Relaxed structures: InGa3As3Sb

In InGa3As3Sb, one Ga atom in 12 (site 1 of 3) was replaced by Si, Cd or Sn. All runs used one cell of 32 atoms, in which the atoms and the lattice relaxed.

Si substituting for Ga (site 1 of 3) in InGa3As3Sb (R3m), 1 in 12, relaxed in r2SCAN:
{"group": "R3m", "cell": {"a": 8.35, "c": 41.006}, "sites": [["As", "3a", 0, 0, 0.3088], ["As", "3a", 0, 0, 0.5642], ["As", "3a", 0, 0, 0.8193], ["As", "9b", 0.0014, 0.5007, 0.8185], ["As", "9b", 0.1669, 0.3338, 0.8971], ["As", "9b", 0.1685, 0.337, 0.6425], ["Ga", "3a", 0, 0, 0.2488], ["Ga", "3a", 0, 0, 0.5036], ["Ga", "9b", 0.0024, 0.5012, 0.9941], ["Ga", "9b", 0.167, 0.334, 0.8371], ["Ga", "9b", 0.1676, 0.3352, 0.582], ["In", "3a", 0, 0, 0.7556], ["In", "9b", 0.0005, 0.5002, 0.7544], ["Sb", "3a", 0, 0, 0.0556], ["Sb", "9b", 0.1675, 0.335, 0.3915], ["Si", "3a", 0, 0, 0.9926]]}

Si substituting for Ga (site 1 of 3) in InGa3As3Sb (R3m), 1 in 12, relaxed in PBEsol:
{"group": "R3m", "cell": {"a": 8.317, "c": 40.952}, "sites": [["As", "3a", 0, 0, 0.3089], ["As", "3a", 0, 0, 0.5642], ["As", "3a", 0, 0, 0.8195], ["As", "9b", 0.0013, 0.5006, 0.8185], ["As", "9b", 0.167, 0.3339, 0.8971], ["As", "9b", 0.1686, 0.3372, 0.6425], ["Ga", "3a", 0, 0, 0.2488], ["Ga", "3a", 0, 0, 0.5036], ["Ga", "9b", 0.0022, 0.5011, 0.994], ["Ga", "9b", 0.1671, 0.3342, 0.837], ["Ga", "9b", 0.1676, 0.3353, 0.582], ["In", "3a", 0, 0, 0.7559], ["In", "9b", 0.0005, 0.5003, 0.7546], ["Sb", "3a", 0, 0, 0.0555], ["Sb", "9b", 0.1677, 0.3353, 0.3914], ["Si", "3a", 0, 0, 0.9925]]}

Cd substituting for Ga (site 1 of 3) in InGa3As3Sb (R3m), 1 in 12, relaxed in r2SCAN:
{"group": "R3m", "cell": {"a": 8.295, "c": 41.66}, "sites": [["As", "3a", 0, 0, 0.3083], ["As", "3a", 0, 0, 0.5627], ["As", "3a", 0, 0, 0.8186], ["As", "9b", 0.0009, 0.5004, 0.5638], ["As", "9b", 0.0084, 0.5042, 0.3075], ["As", "9b", 0.1674, 0.3349, 0.1528], ["Cd", "3a", 0, 0, 0.9935], ["Ga", "3a", 0, 0, 0.2489], ["Ga", "3a", 0, 0, 0.5046], ["Ga", "9b", 0.0005, 0.5003, 0.5047], ["Ga", "9b", 0.0039, 0.502, 0.2489], ["Ga", "9b", 0.1697, 0.3394, 0.3249], ["In", "3a", 0, 0, 0.7554], ["In", "9b", 0.1678, 0.3357, 0.0901], ["Sb", "3a", 0, 0, 0.0599], ["Sb", "9b", 0.0015, 0.5008, 0.0566]]}

Cd substituting for Ga (site 1 of 3) in InGa3As3Sb (R3m), 1 in 12, relaxed in PBEsol:
{"group": "R3m", "cell": {"a": 8.266, "c": 41.551}, "sites": [["As", "3a", 0, 0, 0.3084], ["As", "3a", 0, 0, 0.5628], ["As", "3a", 0, 0, 0.8186], ["As", "9b", 0.0009, 0.5005, 0.5638], ["As", "9b", 0.0071, 0.5035, 0.3077], ["As", "9b", 0.1674, 0.3348, 0.1528], ["Cd", "3a", 0, 0, 0.9936], ["Ga", "3a", 0, 0, 0.2489], ["Ga", "3a", 0, 0, 0.5045], ["Ga", "9b", 0.0007, 0.5003, 0.5046], ["Ga", "9b", 0.0037, 0.5019, 0.2489], ["Ga", "9b", 0.1695, 0.339, 0.3249], ["In", "3a", 0, 0, 0.7554], ["In", "9b", 0.1677, 0.3355, 0.0902], ["Sb", "3a", 0, 0, 0.0596], ["Sb", "9b", 0.0019, 0.501, 0.0565]]}

Sn substituting for Ga (site 1 of 3) in InGa3As3Sb (R3m), 1 in 12, relaxed in r2SCAN:
{"group": "R3m", "cell": {"a": 8.405, "c": 41.269}, "sites": [["As", "3a", 0, 0, 0.3084], ["As", "3a", 0, 0, 0.5631], ["As", "3a", 0, 0, 0.8189], ["As", "9b", 0.0177, 0.5088, 0.3077], ["As", "9b", 0.1668, 0.3336, 0.8969], ["As", "9b", 0.1671, 0.3342, 0.1524], ["Ga", "3a", 0, 0, 0.2484], ["Ga", "3a", 0, 0, 0.5037], ["Ga", "9b", 0.0011, 0.5006, 0.2477], ["Ga", "9b", 0.003, 0.5015, 0.9939], ["Ga", "9b", 0.1667, 0.3334, 0.8369], ["In", "3a", 0, 0, 0.7552], ["In", "9b", 0.1709, 0.3417, 0.0887], ["Sb", "3a", 0, 0, 0.0621], ["Sb", "9b", 0.1678, 0.3355, 0.3912], ["Sn", "3a", 0, 0, 0.994]]}

Sn substituting for Ga (site 1 of 3) in InGa3As3Sb (R3m), 1 in 12, relaxed in PBEsol:
{"group": "R3m", "cell": {"a": 8.372, "c": 41.212}, "sites": [["As", "3a", 0, 0, 0.181], ["As", "3a", 0, 0, 0.4367], ["As", "3a", 0, 0, 0.6917], ["As", "9b", 0.0004, 0.5002, 0.4366], ["As", "9b", 0.0012, 0.5006, 0.181], ["As", "9b", 0.1753, 0.3507, 0.0257], ["Ga", "3a", 0, 0, 0.4962], ["Ga", "3a", 0, 0, 0.7517], ["Ga", "9b", 0.0003, 0.5002, 0.4966], ["Ga", "9b", 0.1669, 0.3339, 0.0857], ["Ga", "9b", 0.1684, 0.3368, 0.3395], ["In", "3a", 0, 0, 0.2444], ["In", "9b", 0.0098, 0.5049, 0.2445], ["Sb", "3a", 0, 0, 0.9374], ["Sb", "9b", 0.003, 0.5015, 0.9423], ["Sn", "3a", 0, 0, 0.0055]]}
